CsNa7Fe2O6 (C2/m)

The starting structure is that of RbNa7Co2O6 (C2/m), with Co replaced by Fe, and Rb replaced by Cs.

Method
VASP relaxed the atoms and the lattice in PBE+U, with PBE PAW potentials (O, Na_pv, Fe_pv, Cs_sv), a 520 eV cutoff, Gaussian smearing of 0.05 eV, U = 5.3 eV on Fe d and 6×6×2 k-points along the computed cell's own vectors. r2SCAN was run once at that geometry, with no U, from the same starting spins. The spins are collinear and spin–orbit coupling is left out, so no moment has an orbital part. An atom's moment is the part within a sphere round it, so the atoms' moments needn't add up to the cell's. In a test, such moments on V to Ni lay typically 0.2 to 0.4 μB from measured ordered moments. In a test, a search of spin orders like the one below ended with antiparallel spins for three in four known antiferromagnets, and with parallel ones for seven in eight ferromagnets.

Computing times, on virtual CPUs of a shared Intel Xeon server
Method | k-points | Work | Runs | Total CPU time
PBE+U (VASP) | 6×6×2 | 1 cell of 16 atoms, relaxed | 3 | 96 min
r2SCAN (VASP) | 6×6×2 | 1 cell of 16 atoms, fixed geometry | 1 | 94 min
A total includes any relaxation, mostly from another method's geometry, and further runs for band edges, spin states, other properties or references, whose cells and meshes can differ.

The PBE+U formation energy is against the pure elements, each relaxed by the same method but with no U on Fe. It includes the fitted corrections of Wang et al. (2021) that the Materials Project uses: −0.687 eV for each O and −2.256 eV for each Fe. In a test on known compounds, such values lay typically 0.05 eV per atom from measured enthalpies, and over 0.18 in one case of ten. It doesn't show whether the crystal is stable against other compounds.

Structure
The crystal is monoclinic, C2/m (No. 12), with a = 11.130 Å, b = 4.430 Å, c = 11.031 Å, β = 90.3°. These and the sites are of the conventional cell, and the computed one has 16 atoms.

Element | Site | Position | Spin moment in PBE+U (μB) | Spin moment in r2SCAN (μB)
O | 4i | 0.5840, 0, 0.2334 | 0.07 | 0.12
O | 4i | 0.3231, 0, 0.1021 | 0.09 | 0.15
O | 4i | 0.3107, 0, 0.3910 | 0.07 | 0.13
Na | 4i | 0.1480, 0, 0.2244 | 0.00 | 0.00
Na | 4i | 0.2749, 0, 0.6020 | 0.00 | 0.00
Na | 4i | 0.7601, 0, 0.0927 | 0.00 | 0.00
Na | 2b | 0, 1/2, 0 | 0.00 | 0.00
Fe | 4i | 0.4129, 0, 0.2522 | 3.68 | 3.53
Cs | 2c | 0, 0, 1/2 | 0.00 | −0.01

Results
Property | Method and value
Net spin moment of the 16-atom cell | PBE+U gives 8.00 μB, r2SCAN gives 8.00 μB
Formation energy | PBE+U gives −1.545 eV/atom
Volume | PBE+U gives 17.00 Å³ per atom

In PBE+U the state given has parallel spins, and a gap at the computed k-points. Its spins started with sizes of 5 μB on Fe. The crystal was first relaxed from a start with parallel spins, and one other pattern of signs was then tried at that geometry. The first state is the one given. The other had antiparallel spins that cancel, and lay within 1 meV per atom of Fe of it, above or below. So small a difference leaves the true order open. The relaxation kept the symmetry of the atoms and their starting spins. Any distortions of under 0.02 Å were then averaged out.